Relaxed structures: ScPO4

Films of ScPO4 with (110) faces were cut to different thicknesses. Each has the bulk's composition, and bare surfaces. The in-plane lattice was held at the bulk's, and all atoms relaxed.

The (110) surface of ScPO4 (I41/amd), 4.7 Å film, relaxed in PBEsol (Quantum ESPRESSO):
12
Lattice="5.4815 -0.0043 0 -2.4311 4.9129 0 0 0 17.0126" pbc="T T F"
O 1.175 0.618 6.421
O 1.876 4.29 6.421
P 0 0 7.197
Sc 1.525 2.454 7.484
O -0.346 1.274 8.087
O 3.397 3.634 8.087
O 2.394 1.272 8.926
O 0.656 3.637 8.926
Sc -1.216 2.456 9.529
P 2.741 -0.002 9.816
O 3.916 0.616 10.592
O -0.865 4.293 10.592

The (110) surface of ScPO4 (I41/amd), 7.0 Å film, relaxed in PBEsol (Quantum ESPRESSO):
18
Lattice="5.4815 -0.0043 0 -2.4311 4.9129 0 0 0 19.3407" pbc="T T F"
O 1.175 0.607 6.441
O 1.875 4.301 6.441
P 0 0 7.238
Sc 1.525 2.454 7.452
O -0.312 1.273 8.132
O 3.362 3.635 8.132
O 2.526 1.281 8.842
O 0.525 3.627 8.842
P 2.741 -0.002 9.67
Sc -1.216 2.456 9.67
O 3.987 0.373 10.499
O -0.936 4.535 10.499
O 0.246 2.17 11.209
O 2.805 2.739 11.209
Sc 0 0 11.888
P 1.525 2.454 12.102
O 1.501 1.132 12.9
O 1.549 3.777 12.9

The (110) surface of ScPO4 (I41/amd), 9.3 Å film, relaxed in PBEsol (Quantum ESPRESSO):
24
Lattice="5.4815 -0.0043 0 -2.4311 4.9129 0 0 0 21.6688" pbc="T T F"
O 1.175 0.611 6.437
O 1.875 4.297 6.437
P 0 0 7.23
Sc 1.525 2.454 7.457
O -0.319 1.273 8.122
O 3.37 3.636 8.122
O 2.514 1.279 8.854
O 0.537 3.63 8.854
Sc -1.216 2.456 9.644
P 2.741 -0.002 9.696
O 3.97 0.403 10.53
O -0.92 4.505 10.53
O 0.296 2.049 11.138
O 2.755 2.86 11.138
Sc 0 0 12.025
P 1.525 2.454 11.973
O 1.752 1.173 12.815
O 1.298 3.735 12.815
O 4.585 1.179 13.547
O -1.535 3.729 13.547
Sc 2.741 -0.002 14.212
P -1.216 2.456 14.439
O 3.091 1.841 15.232
O -0.04 3.068 15.232
